Relaxed structures: La4Br5Cl

One point defect at a time was put into La4Br5Cl: Br vacancy (site 2 of 3); La vacancy (next to 4 Br and 2 Cl). The perfect cell has 30 atoms. Its lattice was held, and the atoms relaxed.

La4Br5Cl (C2/m), relaxed in PBEsol:
{"group": "C2/m", "cell": {"a": 18.081, "b": 4.015, "c": 8.495, "beta": 103.29}, "sites": [["Br", "2a", 0, 0, 0], ["Br", "4i", 0.1671, 0.5, 0.8422], ["Br", "4i", 0.1713, 0.5, 0.3053], ["Cl", "2c", 0, 0, 0.5], ["La", "4i", 0.0015, 0.5, 0.2729], ["La", "4i", 0.1579, 0, 0.5718]]}

A neutral Br vacancy (site 2 of 3) in La4Br5Cl (C2/m), 30-atom cell, relaxed in r2SCAN:
29
Lattice="2.2822 -4.0721 -8.3612 9.3492 6.1082 -0.0096 9.3492 -6.1082 -0.0096" pbc="T T T"
Br 11.623 2.023 -8.344
Br 17.558 -2.045 -7.16
Br 8.196 -4.074 -7.098
Br 8.192 0.01 -7.132
La 11.027 -8.092 -6.066
La 11.019 -0.055 -6.059
La 11.047 -4.07 -6.046
Br 14.158 -4.071 -5.691
Br 4.755 -2.006 -5.738
Br 14.103 -0.031 -5.748
La 17.204 -4.067 -4.876
La 7.725 -6.095 -4.849
La 7.726 -2.057 -4.849
Cl 10.441 -6.093 -4.173
Cl 10.439 -2.057 -4.162
Cl 10.604 2.042 -4.212
La 13.166 -2.041 -3.533
La 3.816 0.007 -3.523
La 13.339 2.035 -3.512
Br 16.185 -2.042 -2.701
Br 6.838 0.008 -2.697
La 9.899 -4.083 -2.287
La 9.951 0.033 -2.332
La 9.947 4.05 -2.32
Br 12.798 -4.072 -1.27
Br 3.471 -2.043 -1.273
Br 12.816 0.008 -1.281
Br 9.333 -2.01 -0.02
Br 9.348 2.023 -0.011

A neutral Br vacancy (site 2 of 3) in La4Br5Cl (C2/m), 30-atom cell, relaxed in PBEsol:
29
Lattice="2.077 -4.0152 -8.2373 9.0397 6.0228 0.1355 9.0397 -6.0228 0.1355" pbc="T T T"
Br 11.068 -6.015 -8.101
Br 11.107 -2.014 -8.097
Br 20.13 -4.018 -7.955
Br 7.775 0.009 -6.898
Br 7.762 -4.013 -6.847
Br 16.831 -2.018 -6.784
La 10.565 -8.015 -5.849
La 10.566 -4.016 -5.837
La 10.561 -0.015 -5.848
Br 4.52 -1.997 -5.678
Br 13.586 -4.016 -5.524
Br 13.557 -0.011 -5.547
La 7.361 -6.04 -4.631
La 7.363 -1.997 -4.624
La 16.469 -4.009 -4.526
Cl 10.062 -6.015 -3.965
Cl 10.063 -2.017 -3.964
Cl 10.144 2.008 -3.968
La 3.726 0.007 -3.468
La 12.768 -2.014 -3.335
La 12.869 2.006 -3.313
Br 6.584 0.015 -2.454
Br 15.626 -2.015 -2.315
La 9.525 -4.016 -2.091
La 9.588 0.005 -2.108
La 9.59 4.01 -2.105
Br 3.378 -2.011 -1.239
Br 12.363 -4.014 -1.108
Br 12.414 0.001 -1.104

A neutral La vacancy (next to 4 Br and 2 Cl) in La4Br5Cl (C2/m), 30-atom cell, relaxed in r2SCAN:
29
Lattice="2.2822 -4.0721 -8.3612 9.3492 6.1082 -0.0096 9.3492 -6.1082 -0.0096" pbc="T T T"
Br 11.591 1.92 -8.193
Br 17.515 -2.058 -7.161
Br 8.18 -4.077 -7.11
Br 8.157 0.026 -7.132
La 11.014 -7.914 -6.086
La 11.069 -4.085 -6.073
La 10.991 -0.216 -6.014
Br 14.155 -4.069 -5.673
Br 4.768 -2.045 -5.681
Br 14.11 -0.001 -5.662
La 7.816 -6.156 -4.939
La 17.159 -4.059 -4.882
La 7.812 -1.997 -4.941
Cl 10.535 2.065 -4.346
Cl 10.403 -5.878 -3.936
Cl 10.391 -2.289 -3.902
La 13.164 -2.053 -3.512
La 3.819 0.004 -3.52
La 13.179 2.048 -3.489
Br 6.874 -4.074 -2.866
Br 16.21 -2.014 -2.728
Br 6.864 -0.014 -2.735
La 9.976 0.058 -2.337
La 9.966 4.051 -2.306
Br 12.866 -4.084 -1.374
Br 3.472 -2.029 -1.254
Br 12.826 0.008 -1.271
Br 9.362 -1.954 -0.05
Br 9.375 2.019 -0.048

A neutral La vacancy (next to 4 Br and 2 Cl) in La4Br5Cl (C2/m), 30-atom cell, relaxed in PBEsol:
29
Lattice="2.077 -4.0152 -8.2373 9.0397 6.0228 0.1355 9.0397 -6.0228 0.1355" pbc="T T T"
Br 11.093 1.944 -7.98
Br 7.763 -4.017 -6.879
Br 7.764 0.022 -6.881
Br 16.805 -2.03 -6.761
La 10.568 -7.909 -5.853
La 10.582 -4.028 -5.872
La 10.553 -0.111 -5.796
Br 4.532 -2.016 -5.655
Br 13.575 -4.014 -5.506
Br 13.566 0.006 -5.498
La 7.415 -6.056 -4.699
La 7.411 -1.984 -4.697
La 16.441 -4.005 -4.521
Cl 10.082 2.031 -4.03
Cl 10.031 -5.846 -3.791
Cl 10.023 -2.203 -3.762
La 3.725 0.004 -3.469
La 12.762 -2.021 -3.321
La 12.751 2.019 -3.317
Br 6.622 -4.021 -2.6
Br 6.599 -0.003 -2.488
Br 15.637 -1.999 -2.341
La 9.602 0.02 -2.108
La 9.597 4.025 -2.091
Br 12.334 -4.024 -1.225
Br 3.374 -2.001 -1.24
Br 12.417 0.006 -1.11
Br 9.045 -1.981 0.116
Br 9.055 2.009 0.121
